Computed properties of Ba3Sr3S2Se4 (C2)

Ba3Sr3S2Se4 was derived from Ba3SSe2 (Immm) by replacing 50% of the Ba by Sr in an ordered pattern.

Structure relaxed by r2SCAN in our DFT code. Also run on that structure: G0W0@PBEsol (VASP). Relaxed separately: PBEsol (our DFT code).

Computing times, on virtual CPUs of a shared AMD EPYC server
Method | k-points | One run
r2SCAN (our DFT code) | 4×4×3 | 2.2 min on 1 CPU
PBEsol (our DFT code) | 4×4×3 | 84 s on 1 CPU
SCAN+rVV10 (VASP) | 4×4×3 | not given
r2SCAN+D3(BJ)+SOC (our DFT code) | 4×4×3 | 3 min on 2 CPUs
HISS (our DFT code) | 2×2×2 | 92 s on 1 CPU
HSE06 (VASP) | 2×2×2 | not given
G0W0@PBEsol (VASP) | 2×2×2 | not given
evGW0@r2SCAN (VASP) | 2×2×2 | not given
One run is the wall time to compute the 12-atom cell from scratch, at fixed geometry with those k-points, plus any analysis of its bands, orbitals and charges, which differs between methods. Semilocal runs correct the energies, forces and stresses of HISS (our DFT code) and HSE06 (VASP) for a coarse k-mesh, and a single run's time leaves them out.

The G0W0@PBEsol gap is rough, as its basis and k-mesh aren't fully converged. The formation energy's elemental references include the S8 molecule.

The crystal is monoclinic (C2). Its primitive cell in extended XYZ format, in Å:
12
Lattice="-2.2581 -3.1943 -6.7832 2.2581 3.1943 -6.7832 4.5129 -6.3863 0" pbc="T T T"
S 2.306 -6.381 -6.839
S 2.207 -0.005 -6.839
Se 4.507 -3.266 -4.399
Se 0.006 -3.12 -4.399
Se 4.552 -3.181 -9.108
Se -0.039 -3.205 -9.108
Ba 0 0 -13.552
Ba 2.256 -3.193 -6.788
Ba 2.256 -3.193 -11.391
Sr 2.256 -3.193 -2.196
Sr 0 0 -8.969
Sr 0 0 -4.591

Property | Method and value
Band gap (eV) | r2SCAN gives 2.49, G0W0@PBEsol gives 3.24, PBEsol gives 1.91
Formation energy (eV/atom) | r2SCAN gives −2.390, PBEsol gives −2.093
Volume per atom (Å³) | r2SCAN gives 32.60, PBEsol gives 31.29
Mean static permittivity | r2SCAN gives 11.9, PBEsol gives 13.1

In r2SCAN the gap is indirect; the valence edge is mainly Se p; the conduction edge is mainly Ba d and Sr d. The self-consistent evGW0@r2SCAN in the program VASP gives a band gap of 3.53 eV.

At 0 K, r2SCAN finds no imaginary vibration at the zone centre. Its r2SCAN energy of mixing from Ba3SSe2 and Sr3SSe2 in the Immm structure is +17 meV/atom.